Sr4BrCl7 (P-43m)

Sr4BrCl7 was modelled from SrCl2 (Fm-3m) by replacing 12.5% of the Cl by Br in an ordered pattern.

Method
VASP relaxed the cell in r2SCAN, with PBE PAW potentials (Cl, Br, Sr_sv), a 450 eV cutoff, Gaussian smearing of 0.02 eV. That geometry also served for the hybrid HSE06 (Quantum ESPRESSO).

Computing times, on virtual CPUs of a shared Intel Xeon server
Method | k-points | One run
r2SCAN (VASP) | 4×4×4 | not given
HSE06 (Quantum ESPRESSO) | 2×2×2 | 5.2 min on 6 CPUs
HSE06+BSE (VASP) | 3×3×3 | not given
One run is the wall time to compute the 12-atom cell from scratch, at fixed geometry with those k-points, plus any analysis of its bands, orbitals and charges, which differs between methods. The time of a method with +BSE in its name includes its semilocal bands and screening, but not the run whose gap it borrows.

The formation energy's elemental references include the Br2 molecule. For the thermal conductivity, force constants were fitted to randomly displaced supercells, with k-meshes of their own, for the phonons' Boltzmann equation with three-phonon, four-phonon and isotope scattering. The crystal is perfect, ordered and at its 0 K volume, and conduction and scattering by electrons are left out. With r2SCAN or PBEsol, half of about 90 measured crystals came within a fifth and nine in ten within a factor of 2, not counting the softest and most anharmonic, for which no value is given. Heat that tunnels between modes is added, by Wigner's formula. Where no program gave Born charges under r2SCAN, PBEsol's were used, which in eleven tests changed a value by up to 4%. Where vibrations are sensitive to thermal motion, as here, PBEsol has typically come out a sixth too low. A random alloy can conduct several times less than an ordered one, and tens of times less if its masses differ widely. A learned potential lacks long-range dipole forces, and is typically 10 to 25% from DFT.

Structure
The crystal is cubic (P-43m). Its primitive cell in JSON:
{"lattice_angstrom": [[0.0, 0.0, 7.0488], [0.0, -7.0488, 0.0], [7.0488, 0.0, 0.0]], "species": ["Br", "Cl", "Cl", "Cl", "Cl", "Cl", "Cl", "Cl", "Sr", "Sr", "Sr", "Sr"], "fractional": [[0.25, 0.75, 0.25], [0.25, 0.25, 0.75], [0.75, 0.75, 0.75], [0.75, 0.25, 0.25], [0.75, 0.25, 0.75], [0.75, 0.75, 0.25], [0.25, 0.25, 0.25], [0.25, 0.75, 0.75], [0.9964, 0.0036, 0.9964], [0.9964, 0.4964, 0.5036], [0.5036, 0.0036, 0.5036], [0.5036, 0.4964, 0.9964]]}

Stability
At 0 K, r2SCAN finds no imaginary vibration at the zone centre. Its r2SCAN energy of mixing from SrCl2 and SrBr2 in the Fm-3m structure is +7 meV/atom.

Properties
Property | r2SCAN | HSE06
Band gap (eV) | 5.60 | 6.17
Formation energy (eV/atom) | −2.791 | n/a
Volume per atom (Å³) | 29.19 | n/a
Mean lattice thermal conductivity at 300 K (W/(m K)) | 1.68 | n/a

In r2SCAN the gap is direct in this ordered cell; the valence edge is mainly Cl p and Br p; the conduction edge is mainly Cl s and Sr s. GLLB-SC in the program GPAW has no result, as it didn't converge within the allowed steps. Excitons were added by the Bethe-Salpeter equation (HSE06+BSE, in VASP), on PBEsol bands moved rigidly to the gap of HSE06. The equation's k-mesh and limited bands can put its refractive index 5% off, or 10% near the absorption edge. HSE06's gap is often 1 to 3 eV too narrow in a wide-gap crystal, and about 1 eV in a thin film, which puts the excitons too low by as much, and an index up to 15% too high. In HSE06+BSE, the mean refractive index at 589 nm is 1.88.